Relaxed structures: In5GaPSb5

In In5GaPSb5, one In atom in 15 (site 1 of 5) was replaced by Mg, Ge or Cd. All runs used one cell of 36 atoms, in which the atoms and the lattice relaxed.

In5GaPSb5 (Cm), relaxed in r2SCAN (our DFT code):
{"group": "Cm", "cell": {"a": 14.936, "b": 4.502, "c": 12.805, "beta": 115.24}, "sites": [["Ga", "2a", 0.3211, 0, 0.6484], ["In", "2a", 0.0153, 0, 0.5032], ["In", "2a", 0.1642, 0.5, 0.8257], ["In", "2a", 0.1718, 0.5, 0.3567], ["In", "2a", 0.3315, 0, 0.1695], ["In", "2a", 0.495, 0.5, 0.9945], ["P", "2a", 0.1743, 0, 0.469], ["Sb", "2a", 0.0042, 0.5, 0.1336], ["Sb", "2a", 0.1669, 0, 0.9566], ["Sb", "2a", 0.3288, 0.5, 0.7709], ["Sb", "2a", 0.3365, 0.5, 0.3014], ["Sb", "2a", 0.4904, 0, 0.6204]]}

In5GaPSb5 (Cm), relaxed in PBEsol (our DFT code):
{"group": "Cm", "cell": {"a": 14.852, "b": 4.478, "c": 12.729, "beta": 115.21}, "sites": [["Ga", "2a", 0.321, 0, 0.6483], ["In", "2a", 0.0158, 0, 0.5034], ["In", "2a", 0.1642, 0.5, 0.8256], ["In", "2a", 0.1717, 0.5, 0.3568], ["In", "2a", 0.3314, 0, 0.1696], ["In", "2a", 0.4947, 0.5, 0.9945], ["P", "2a", 0.1742, 0, 0.4684], ["Sb", "2a", 0.0044, 0.5, 0.1338], ["Sb", "2a", 0.1668, 0, 0.9567], ["Sb", "2a", 0.329, 0.5, 0.7709], ["Sb", "2a", 0.3367, 0.5, 0.3019], ["Sb", "2a", 0.4902, 0, 0.6202]]}

In5GaPSb5 (Cm), relaxed in N12 (VASP):
{"group": "Cm", "cell": {"a": 14.863, "b": 4.479, "c": 12.74, "beta": 115.21}, "sites": [["Ga", "2a", 0.3206, 0, 0.6475], ["In", "2a", 0.016, 0, 0.503], ["In", "2a", 0.1641, 0.5, 0.8256], ["In", "2a", 0.1718, 0.5, 0.3574], ["In", "2a", 0.3313, 0, 0.1698], ["In", "2a", 0.4952, 0.5, 0.9948], ["P", "2a", 0.1739, 0, 0.4684], ["Sb", "2a", 0.0041, 0.5, 0.134], ["Sb", "2a", 0.1669, 0, 0.9567], ["Sb", "2a", 0.3289, 0.5, 0.7709], ["Sb", "2a", 0.3366, 0.5, 0.302], ["Sb", "2a", 0.4906, 0, 0.62]]}

In5GaPSb5 (Cm), relaxed in HSE06 (our DFT code):
{"group": "Cm", "cell": {"a": 14.898, "b": 4.506, "c": 12.745, "beta": 115.34}, "sites": [["Ga", "2a", 0.1783, 0.5, 0.3512], ["In", "2a", 0.0041, 0, 0.0046], ["In", "2a", 0.1688, 0.5, 0.8298], ["In", "2a", 0.328, 0, 0.6441], ["In", "2a", 0.3358, 0, 0.1733], ["In", "2a", 0.4849, 0.5, 0.4961], ["P", "2a", 0.3264, 0.5, 0.532], ["Sb", "2a", 0.0092, 0.5, 0.3802], ["Sb", "2a", 0.1637, 0, 0.6992], ["Sb", "2a", 0.1713, 0, 0.2286], ["Sb", "2a", 0.3331, 0.5, 0.0439], ["Sb", "2a", 0.4964, 0, 0.867]]}

Mg substituting for In (site 1 of 5) in In5GaPSb5 (Cm), 1 in 15, relaxed in r2SCAN (our DFT code):
36
Lattice="7.4508 -6.7214 -0.0191 7.4508 6.7214 -0.0191 -5.4482 0 11.5907" pbc="T T T"
Sb 6.801 -4.532 1.535
Sb 6.797 0 1.523
Sb 6.801 4.532 1.535
In 4.022 0 1.907
In 4.047 -4.458 1.958
In 4.047 4.458 1.958
Sb 10.825 0 3.45
Sb 3.354 -2.222 3.481
Sb 3.354 2.222 3.481
In 0.591 -2.246 4.115
In 8.071 0 4.102
In 0.591 2.246 4.115
P 7.488 -2.243 5.399
P 0.034 0 5.436
P 7.488 2.243 5.399
In 4.933 -2.241 5.808
In -2.523 0 5.836
In 4.933 2.241 5.808
Sb 3.926 -4.477 7.187
Sb 3.918 0 7.179
Sb 3.926 4.477 7.187
Ga 8.685 -2.214 7.476
Ga 1.243 0 7.515
Ga 8.685 2.214 7.476
Sb 0.714 -2.256 8.929
Sb 8.179 0 8.899
Sb 0.714 2.256 8.929
In 5.435 0 9.531
In -2.035 -2.212 9.59
In -2.035 2.212 9.59
Sb 4.739 -2.239 11.061
Sb -2.79 0 11.085
Sb 4.739 2.239 11.061
In 1.966 -2.275 11.533
Mg 9.374 0 11.458
In 1.966 2.275 11.533

Mg substituting for In (site 1 of 5) in In5GaPSb5 (Cm), 1 in 15, relaxed in PBEsol (our DFT code):
36
Lattice="7.4084 -6.6874 -0.0162 7.4084 6.6874 -0.0162 -5.4127 0 11.5291" pbc="T T T"
Sb 6.766 -4.51 1.535
Sb 6.765 0 1.515
Sb 6.766 4.51 1.535
In 4.005 0 1.896
In 4.024 -4.432 1.954
In 4.024 4.432 1.954
Sb 10.765 0 3.44
Sb 3.335 -2.206 3.472
Sb 3.335 2.206 3.472
In 0.585 -2.23 4.1
In 8.025 0 4.083
In 0.585 2.23 4.1
P 7.449 -2.233 5.364
P 0.035 0 5.405
P 7.449 2.233 5.364
In 4.915 -2.229 5.784
In -2.504 0 5.807
In 4.915 2.229 5.784
Sb 3.895 0 7.142
Sb 3.905 -4.455 7.154
Sb 3.905 4.455 7.154
Ga 8.638 -2.209 7.434
Ga 8.638 2.209 7.434
Ga 1.234 0 7.477
Sb 8.134 0 8.841
Sb 0.721 -2.245 8.884
Sb 0.721 2.245 8.884
In -2.012 -2.199 9.54
In 5.407 0 9.483
In -2.012 2.199 9.54
Sb 4.718 -2.23 11.007
Sb -2.786 0 11.03
Sb 4.718 2.23 11.007
Mg 9.3 0 11.392
In 1.959 -2.268 11.474
In 1.959 2.268 11.474

Mg substituting for In (site 1 of 5) in In5GaPSb5 (Cm), 1 in 15, relaxed in N12 (VASP):
36
Lattice="7.4147 -6.674 -0.018 7.4147 6.674 -0.018 -5.4201 0 11.5618" pbc="T T T"
Sb 6.773 -4.513 1.543
Sb 6.763 0 1.527
Sb 6.773 4.513 1.543
In 4.001 0 1.894
In 4.031 -4.428 1.952
In 4.031 4.428 1.952
Sb 3.339 -2.205 3.481
Sb 10.767 0 3.452
Sb 3.339 2.205 3.481
In 0.584 -2.225 4.12
In 8.022 0 4.104
In 0.584 2.225 4.12
P 7.45 -2.229 5.38
P 0.033 0 5.422
P 7.45 2.229 5.38
In 4.922 -2.226 5.79
In -2.5 0 5.816
In 4.922 2.226 5.79
Sb 3.91 -4.445 7.171
Sb 3.905 0 7.161
Sb 3.91 4.445 7.171
Ga 8.637 -2.203 7.445
Ga 8.637 2.203 7.445
Ga 1.233 0 7.489
Sb 0.717 -2.24 8.91
Sb 8.142 0 8.87
Sb 0.717 2.24 8.91
In 5.41 0 9.507
In -2.02 -2.193 9.563
In -2.02 2.193 9.563
Sb 4.72 -2.225 11.037
Sb 4.72 2.225 11.037
Sb -2.793 0 11.06
Mg 9.316 0 11.413
In 1.96 -2.265 11.508
In 1.96 2.265 11.508

Mg substituting for In (site 1 of 5) in In5GaPSb5 (Cm), 1 in 15, relaxed in HSE06 (our DFT code):
36
Lattice="7.4577 -6.7146 -0.0205 7.4577 6.7146 -0.0205 -5.4554 0 11.5774" pbc="T T T"
Sb 6.804 -4.528 1.531
Sb 6.801 0 1.519
Sb 6.804 4.528 1.531
In 4.027 0 1.907
In 4.051 -4.455 1.954
In 4.051 4.455 1.954
Sb 10.831 0 3.446
Sb 3.356 -2.221 3.477
Sb 3.356 2.221 3.477
In 0.591 -2.243 4.103
In 8.077 0 4.091
In 0.591 2.243 4.103
P 7.492 -2.241 5.385
P 0.033 0 5.422
P 7.492 2.241 5.385
In 4.941 -2.239 5.798
In -2.52 0 5.825
In 4.941 2.239 5.798
Sb 3.931 -4.474 7.174
Sb 3.924 0 7.166
Sb 3.931 4.474 7.174
Ga 8.694 -2.212 7.466
Ga 1.244 0 7.508
Ga 8.694 2.212 7.466
Sb 0.712 -2.254 8.928
Sb 8.177 0 8.892
Sb 0.712 2.254 8.928
In 5.434 0 9.52
In -2.037 -2.212 9.576
In -2.037 2.212 9.576
Sb 4.735 -2.237 11.049
Sb 4.735 2.237 11.049
Sb -2.79 0 11.072
Mg 9.384 0 11.444
In 1.963 -2.274 11.527
In 1.963 2.274 11.527

Ge substituting for In (site 1 of 5) in In5GaPSb5 (Cm), 1 in 15, relaxed in r2SCAN (our DFT code):
36
Lattice="7.4386 -6.7451 0.0084 7.4386 6.7451 0.0084 -5.3967 0 11.5757" pbc="T T T"
Sb 6.835 -4.578 1.51
Sb 6.763 0 1.538
Sb 6.835 4.578 1.51
In 11.484 -2.217 1.957
In 3.982 0 1.983
In 11.484 2.217 1.957
Sb 3.413 -2.275 3.485
Sb 10.812 0 3.505
Sb 3.413 2.275 3.485
In 0.652 -2.241 4.132
In 8.05 0 4.134
In 0.652 2.241 4.132
P 7.508 -2.248 5.443
P 0.072 0 5.438
P 7.508 2.248 5.443
In 4.956 -2.248 5.838
In -2.493 0 5.824
In 4.956 2.248 5.838
Sb 3.944 -4.493 7.186
Sb 3.963 0 7.194
Sb 3.944 4.493 7.186
Ga 8.711 -2.262 7.529
Ga 1.281 0 7.516
Ga 8.711 2.262 7.529
Sb 0.701 -2.233 8.938
Sb 0.701 2.233 8.938
Sb 8.219 0 8.99
In 5.374 -4.509 9.584
In 5.446 0 9.572
In 5.374 4.509 9.584
Sb 4.767 -2.241 11.084
Sb -2.807 0 11.12
Sb 4.767 2.241 11.084
In 1.994 -2.261 11.502
Ge 9.417 0 11.535
In 1.994 2.261 11.502

Ge substituting for In (site 1 of 5) in In5GaPSb5 (Cm), 1 in 15, relaxed in PBEsol (our DFT code):
36
Lattice="7.4007 -6.709 0.0117 7.4007 6.709 0.0117 -5.364 0 11.5077" pbc="T T T"
Sb 6.803 -4.551 1.503
Sb 6.727 0 1.534
Sb 6.803 4.551 1.503
In 11.427 -2.202 1.952
In 3.958 0 1.98
In 11.427 2.202 1.952
Sb 3.399 -2.267 3.472
Sb 10.757 0 3.497
Sb 3.399 2.267 3.472
In 0.65 -2.228 4.108
In 8.007 0 4.113
In 0.65 2.228 4.108
P 7.474 -2.236 5.409
P 0.076 0 5.4
P 7.474 2.236 5.409
In 4.94 -2.236 5.81
In -2.47 0 5.792
In 4.94 2.236 5.81
Sb 3.926 -4.469 7.146
Sb 3.926 4.469 7.146
Sb 3.947 0 7.154
Ga 8.668 -2.251 7.491
Ga 1.278 0 7.472
Ga 8.668 2.251 7.491
Sb 0.701 -2.219 8.886
Sb 8.186 0 8.95
Sb 0.701 2.219 8.886
In 5.349 -4.485 9.531
In 5.424 0 9.52
In 5.349 4.485 9.531
Sb 4.744 -2.229 11.025
Sb 4.744 2.229 11.025
Sb -2.785 0 11.057
In 1.983 -2.247 11.434
In 1.983 2.247 11.434
Ge 9.374 0 11.471

Ge substituting for In (site 1 of 5) in In5GaPSb5 (Cm), 1 in 15, relaxed in N12 (VASP):
36
Lattice="7.4074 -6.7104 0.0126 7.4074 6.7104 0.0126 -5.3674 0 11.5124" pbc="T T T"
Sb 6.8 -4.553 1.505
Sb 6.732 0 1.54
Sb 6.8 4.553 1.505
In 11.43 -2.204 1.955
In 3.962 0 1.98
In 11.43 2.204 1.955
Sb 3.4 -2.264 3.475
Sb 10.767 0 3.499
Sb 3.4 2.264 3.475
In 0.649 -2.228 4.117
In 8.016 0 4.127
In 0.649 2.228 4.117
P 7.479 -2.238 5.414
P 0.073 0 5.402
P 7.479 2.238 5.414
In 4.951 -2.236 5.808
In -2.467 0 5.789
In 4.951 2.236 5.808
Sb 3.937 -4.47 7.147
Sb 3.937 4.47 7.147
Sb 3.958 0 7.155
Ga 8.678 -2.253 7.488
Ga 1.278 0 7.466
Ga 8.678 2.253 7.488
Sb 0.704 -2.219 8.891
Sb 0.704 2.219 8.891
Sb 8.191 0 8.958
In 5.355 -4.485 9.535
In 5.426 0 9.527
In 5.355 4.485 9.535
Sb 4.75 -2.231 11.03
Sb 4.75 2.231 11.03
Sb -2.787 0 11.062
In 1.991 -2.247 11.442
In 1.991 2.247 11.442
Ge 9.389 0 11.484

Ge substituting for In (site 1 of 5) in In5GaPSb5 (Cm), 1 in 15, relaxed in HSE06 (our DFT code):
36
Lattice="7.4182 -6.7491 -0.0012 7.4182 6.7491 -0.0012 -5.3969 0 11.5717" pbc="T T T"
Sb 6.822 -4.572 1.502
Sb 6.732 0 1.534
Sb 6.822 4.572 1.502
In 11.457 -2.226 1.946
In 11.457 2.226 1.946
In 3.956 0 1.972
Sb 3.392 -2.272 3.475
Sb 10.785 0 3.48
Sb 3.392 2.272 3.475
In 0.637 -2.248 4.129
In 8.03 0 4.119
In 0.637 2.248 4.129
P 7.477 -2.244 5.418
P 0.064 0 5.422
P 7.477 2.244 5.418
In 4.931 -2.245 5.824
In -2.494 0 5.824
In 4.931 2.245 5.824
Sb 3.932 -4.493 7.169
Sb 3.947 0 7.182
Sb 3.932 4.493 7.169
Ga 8.677 -2.262 7.508
Ga 1.268 0 7.516
Ga 8.677 2.262 7.508
Sb 0.687 -2.238 8.938
Sb 8.191 0 8.946
Sb 0.687 2.238 8.938
In 5.344 -4.511 9.575
In 5.431 0 9.555
In 5.344 4.511 9.575
Sb 4.744 -2.239 11.066
Sb -2.822 0 11.104
Sb 4.744 2.239 11.066
In 1.979 -2.256 11.504
Ge 9.358 0 11.515
In 1.979 2.256 11.504

Cd substituting for In (site 1 of 5) in In5GaPSb5 (Cm), 1 in 15, relaxed in r2SCAN (our DFT code):
36
Lattice="7.4564 -6.7271 -0.0178 7.4564 6.7271 -0.0178 -5.4502 0 11.5804" pbc="T T T"
Sb 6.796 -4.525 1.529
Sb 6.806 0 1.527
Sb 6.796 4.525 1.529
In 4.032 0 1.919
In 4.042 -4.465 1.959
In 4.042 4.465 1.959
Sb 3.357 -2.226 3.48
Sb 10.832 0 3.452
Sb 3.357 2.226 3.48
In 0.592 -2.247 4.109
In 8.078 0 4.106
In 0.592 2.247 4.109
P 7.494 -2.244 5.4
P 0.035 0 5.427
P 7.494 2.244 5.4
In 4.937 -2.242 5.808
In -2.522 0 5.831
In 4.937 2.242 5.808
Sb 3.93 -4.483 7.18
Sb 3.922 0 7.173
Sb 3.93 4.483 7.18
Ga 8.697 -2.218 7.476
Ga 1.245 0 7.505
Ga 8.697 2.218 7.476
Sb 0.716 -2.256 8.919
Sb 8.175 0 8.9
Sb 0.716 2.256 8.919
In 5.431 0 9.531
In -2.033 -2.219 9.576
In -2.033 2.219 9.576
Sb 4.742 -2.244 11.052
Sb -2.762 0 11.075
Sb 4.742 2.244 11.052
Cd 9.397 0 11.443
In 1.97 -2.273 11.517
In 1.97 2.273 11.517

Cd substituting for In (site 1 of 5) in In5GaPSb5 (Cm), 1 in 15, relaxed in PBEsol (our DFT code):
36
Lattice="7.4206 -6.7025 -0.0145 7.4206 6.7025 -0.0145 -5.4191 0 11.5108" pbc="T T T"
Sb 6.767 -4.516 1.517
Sb 6.779 0 1.519
Sb 6.767 4.516 1.517
In 4.019 0 1.912
In 4.025 -4.45 1.952
In 4.025 4.45 1.952
Sb 10.777 0 3.44
Sb 3.336 -2.216 3.468
Sb 3.336 2.216 3.468
In 0.58 -2.234 4.09
In 8.034 0 4.089
In 0.58 2.234 4.09
P 7.461 -2.236 5.364
P 0.035 0 5.389
P 7.461 2.236 5.364
In 4.926 -2.235 5.78
In -2.503 0 5.795
In 4.926 2.235 5.78
Sb 3.912 -4.469 7.14
Sb 3.901 0 7.128
Sb 3.912 4.469 7.14
Ga 8.66 -2.214 7.436
Ga 8.66 2.214 7.436
Ga 1.237 0 7.46
Sb 0.726 -2.247 8.866
Sb 8.148 0 8.856
Sb 0.726 2.247 8.866
In -2.008 -2.211 9.519
In 5.417 0 9.477
In -2.008 2.211 9.519
Sb 4.722 -2.239 10.989
Sb -2.763 0 11.011
Sb 4.722 2.239 10.989
Cd 9.35 0 11.382
In 1.962 -2.266 11.451
In 1.962 2.266 11.451

Cd substituting for In (site 1 of 5) in In5GaPSb5 (Cm), 1 in 15, relaxed in N12 (VASP):
36
Lattice="7.4271 -6.6858 -0.0174 7.4271 6.6858 -0.0174 -5.4283 0 11.5639" pbc="T T T"
Sb 6.764 -4.498 1.541
Sb 6.78 0 1.533
Sb 6.764 4.498 1.541
In 4.018 0 1.916
In 4.02 -4.44 1.959
In 4.02 4.44 1.959
Sb 3.339 -2.21 3.484
Sb 10.782 0 3.459
Sb 3.339 2.21 3.484
In 0.582 -2.23 4.122
In 8.036 0 4.115
In 0.582 2.23 4.122
P 7.461 -2.23 5.388
P 0.03 0 5.418
P 7.461 2.23 5.388
In 4.93 -2.23 5.797
In -2.502 0 5.82
In 4.93 2.23 5.797
Sb 3.918 -4.456 7.169
Sb 3.911 0 7.157
Sb 3.918 4.456 7.169
Ga 8.659 -2.205 7.453
Ga 1.237 0 7.482
Ga 8.659 2.205 7.453
Sb 0.72 -2.243 8.902
Sb 8.146 0 8.887
Sb 0.72 2.243 8.902
In 5.411 0 9.512
In -2.018 -2.206 9.557
In -2.018 2.206 9.557
Sb 4.727 -2.231 11.038
Sb 4.727 2.231 11.038
Sb -2.752 0 11.059
Cd 9.364 0 11.42
In 1.967 -2.261 11.49
In 1.967 2.261 11.49

Cd substituting for In (site 1 of 5) in In5GaPSb5 (Cm), 1 in 15, relaxed in HSE06 (our DFT code):
36
Lattice="7.4602 -6.7211 -0.0188 7.4602 6.7211 -0.0188 -5.4546 0 11.5748" pbc="T T T"
Sb 6.798 -4.518 1.529
Sb 6.806 0 1.524
Sb 6.798 4.518 1.529
In 4.032 0 1.919
In 4.043 -4.462 1.956
In 4.043 4.462 1.956
Sb 10.836 0 3.45
Sb 3.358 -2.225 3.479
Sb 3.358 2.225 3.479
In 0.593 -2.245 4.103
In 8.081 0 4.097
In 0.593 2.245 4.103
P 7.496 -2.242 5.39
P 0.034 0 5.419
P 7.496 2.242 5.39
In 4.943 -2.241 5.801
In -2.518 0 5.824
In 4.943 2.241 5.801
Sb 3.936 -4.48 7.172
Sb 3.927 0 7.164
Sb 3.936 4.48 7.172
Ga 8.702 -2.216 7.472
Ga 1.247 0 7.503
Ga 8.702 2.216 7.472
Sb 0.715 -2.254 8.924
Sb 8.173 0 8.899
Sb 0.715 2.254 8.924
In 5.429 0 9.524
In -2.036 -2.22 9.569
In -2.036 2.22 9.569
Sb 4.738 -2.241 11.048
Sb 4.738 2.241 11.048
Sb -2.761 0 11.068
Cd 9.4 0 11.44
In 1.966 -2.27 11.518
In 1.966 2.27 11.518
